Relaxed structures: GeSi2C2Sn

Films of GeSi2C2Sn with (010) faces were cut to different thicknesses. Each has the bulk's composition, and bare surfaces. Indices refer to the conventional cell of the ordered crystal (Cm). The in-plane lattice was held at the bulk's, and all atoms relaxed.

The (010) surface of GeSi2C2Sn (Cm), 3.4 Å film, relaxed in r2SCAN (VASP):
12
Lattice="10.3977 0.0378 0 -0.15 5.0356 0 0 0 14.7154" pbc="T T F"
Ge 4.843 2.61 5.52
Sn 6.951 3.583 6.736
C 8.863 2.701 6.98
Si 3.235 3.644 6.993
C 1.594 2.923 7.112
Si 5.219 1.019 7.192
Si -0.054 3.517 7.524
C 6.868 0.424 7.603
C 3.739 0.165 7.735
Si 8.509 1.145 7.723
Sn 1.827 1.047 7.979
Ge 10.117 0.111 9.196

The (010) surface of GeSi2C2Sn (Cm), 3.4 Å film, relaxed in PBEsol (GPAW):
12
Lattice="10.3864 0.002 0 -0.1673 5.0723 0 0 0 14.7154" pbc="T T F"
Ge 4.837 2.629 5.507
Sn 6.92 3.574 6.781
C 8.833 2.699 6.975
Si 3.236 3.648 7.017
C 1.582 2.93 7.12
Si 5.209 1.012 7.179
Si -0.068 3.547 7.537
C 6.859 0.394 7.596
C 3.723 0.162 7.741
Si 8.512 1.113 7.699
Sn 1.81 1.036 7.935
Ge 10.114 0.094 9.208

The (010) surface of GeSi2C2Sn (Cm), 5.1 Å film, relaxed in r2SCAN (VASP):
18
Lattice="10.3977 0.0378 0 -0.15 5.0356 0 0 0 16.4309" pbc="T T F"
Ge 4.914 2.253 5.934
C 1.635 2.917 6.476
Sn 6.948 3.802 6.572
C 8.729 2.572 6.66
Si -0.069 3.341 6.711
Si 3.207 3.688 6.837
Ge 10.234 0.123 8.215
C 6.94 0.351 8.215
Si 5.232 1.183 8.215
Sn 1.968 1.498 8.215
Si 8.403 1.57 8.215
C 3.486 5.029 8.215
Si 3.207 3.688 9.594
Si -0.069 3.341 9.72
C 8.729 2.572 9.771
Sn 6.948 3.802 9.859
C 1.635 2.917 9.955
Ge 4.914 2.253 10.497

The (010) surface of GeSi2C2Sn (Cm), 5.1 Å film, relaxed in PBEsol (GPAW):
18
Lattice="10.3864 0.002 0 -0.1673 5.0723 0 0 0 16.4309" pbc="T T F"
Ge 4.898 2.239 5.924
C 1.638 2.916 6.482
Sn 6.915 3.796 6.602
C 8.694 2.569 6.654
Si -0.071 3.352 6.743
Si 3.212 3.711 6.847
Ge 10.212 0.107 8.215
C 6.923 0.326 8.215
Si 5.223 1.19 8.215
Sn 1.976 1.507 8.215
Si 8.366 1.568 8.215
C 3.464 5.071 8.215
Si 3.212 3.711 9.584
Si -0.071 3.352 9.688
C 8.694 2.569 9.777
Sn 6.915 3.796 9.829
C 1.638 2.916 9.948
Ge 4.898 2.239 10.507

The (010) surface of GeSi2C2Sn (Cm), 6.9 Å film, relaxed in r2SCAN (VASP):
24
Lattice="10.3977 0.0378 0 -0.15 5.0356 0 0 0 18.1463" pbc="T T F"
Ge 4.886 2.281 5.895
C 1.619 2.894 6.595
Si -0.087 3.383 6.712
Sn 6.951 3.737 6.658
C 8.735 2.59 6.769
Si 3.189 3.688 6.879
C 6.949 0.328 8.138
Si 5.196 1.043 8.09
Ge 10.264 0.07 8.213
Sn 1.947 1.442 8.169
Si 8.448 1.488 8.193
C 3.465 4.978 8.218
C 8.739 2.479 9.928
Ge 4.99 2.569 9.933
C 1.675 2.827 10.009
Si 3.174 3.987 9.953
Sn 7.071 3.978 9.978
Si -0.078 3.542 10.056
Si 8.463 1.189 11.267
C 3.611 0.054 11.377
Si 5.187 0.884 11.434
Sn 1.827 1.2 11.488
C 6.893 0.395 11.551
Ge 10.01 4.818 12.251
